LaAgCrO4 (P4/nmm)

The starting structure is that of LiLaTiO4 (P4/nmm), with Ti replaced by Cr, and Li replaced by Ag.

VASP relaxed the atoms and the lattice in PBE+U, with PBE PAW potentials (O, Cr_pv, Ag, La), a 520 eV cutoff, Gaussian smearing of 0.05 eV, U = 3.7 eV on Cr d and 6×6×2 k-points along the computed cell's own vectors. r2SCAN was run once at that geometry, with no U, from the same starting spins. Its potential for Cr has the 3p shell in the core. The spins are collinear and spin–orbit coupling is left out, so no moment has an orbital part. An atom's moment is the part within a sphere round it, so the atoms' moments needn't add up to the cell's. In a test, such moments on V to Ni lay typically 0.2 to 0.4 μB from measured ordered moments. In a test, a search of spin orders like the one below ended with antiparallel spins for three in four known antiferromagnets, and with parallel ones for seven in eight ferromagnets.

Computing times, on virtual CPUs of a shared server
Method | k-points | Work | Runs | Total CPU time
PBE+U (VASP) | 6×6×2 | 1 cell of 14 atoms, relaxed | 8 | 14 h
r2SCAN (VASP) | 6×6×2 | 1 cell of 14 atoms, fixed geometry | 1 | 40 min
A total includes any relaxation, mostly from another method's geometry, and further runs for band edges, spin states, other properties or references, whose cells and meshes can differ.

A machine-learned potential finds that the relaxed structure, once disturbed, distorts and gains about 15 meV per atom or more. In a metal, r2SCAN tends to overstate moments. The PBE+U formation energy is against the pure elements, each relaxed by the same method but with no U on Cr. It includes the fitted corrections of Wang et al. (2021) that the Materials Project uses: −0.687 eV for each O and −1.999 eV for each Cr. In a test on known compounds, such values lay typically 0.05 eV per atom from measured enthalpies, and over 0.18 in one case of ten. It doesn't show whether the crystal is stable against other compounds.

The crystal is tetragonal (P4/nmm). Its 14-atom cell in extended XYZ format, in Å:
14
Lattice="3.9604 0 0 0 3.9604 0 0 0 12.3499" pbc="T T T"
O 0 1.98 11.389
O 1.98 0 0.961
O 0 1.98 7.363
O 1.98 0 4.987
O 0 0 9.491
O 1.98 1.98 9.491
O 1.98 1.98 2.859
O 0 0 2.859
Cr 0 1.98 9.264
Cr 1.98 0 3.086
Ag 1.98 1.98 6.175
Ag 0 0 6.175
La 0 1.98 1.416
La 1.98 0 10.934

Spin moments in μB, in the same order of atoms:
PBE+U: −0.04 −0.04 −0.29 −0.29 −0.08 −0.08 −0.08 −0.08 2.63 2.63 −0.16 −0.16 0.00 0.00
r2SCAN: −0.02 −0.02 −0.26 −0.26 −0.03 −0.03 −0.03 −0.03 2.40 2.40 −0.12 −0.12 0.01 0.01

Net spin moment of the 14-atom cell: PBE+U gives 4.00 μB, r2SCAN gives 4.00 μB
Formation energy: PBE+U gives −2.245 eV/atom
Volume: PBE+U gives 13.84 Å³ per atom

In PBE+U the state given has parallel spins, and no gap or one of under 0.1 eV. Its spins started with sizes of 4 μB on Cr. The crystal was first relaxed from a start with parallel spins, and two other patterns of signs were then tried at that geometry. The first state is the one given. The nearest other had antiparallel spins that cancel, and lay 47 meV per atom of Cr above it. An order that wasn't tried may lie lower. The relaxation kept the symmetry of the atoms and their starting spins. Any distortions of under 0.02 Å were then averaged out.